Relaxed structures: La2IrIn8

In La2IrIn8, every Ir atom was replaced by Co or Rh. Each began in the structure of La2IrIn8, and the atoms and the lattice relaxed within its symmetry.

La2RhIn8 (P4/mmm), relaxed in r2SCAN (VASP):
{"group": "P4/mmm", "cell": {"a": 4.726, "c": 12.444}, "sites": [["In", "2f", 0, 0.5, 0], ["In", "2h", 0.5, 0.5, 0.1939], ["In", "4i", 0, 0.5, 0.3824], ["La", "2g", 0, 0, 0.1943], ["Rh", "1b", 0, 0, 0.5]]}
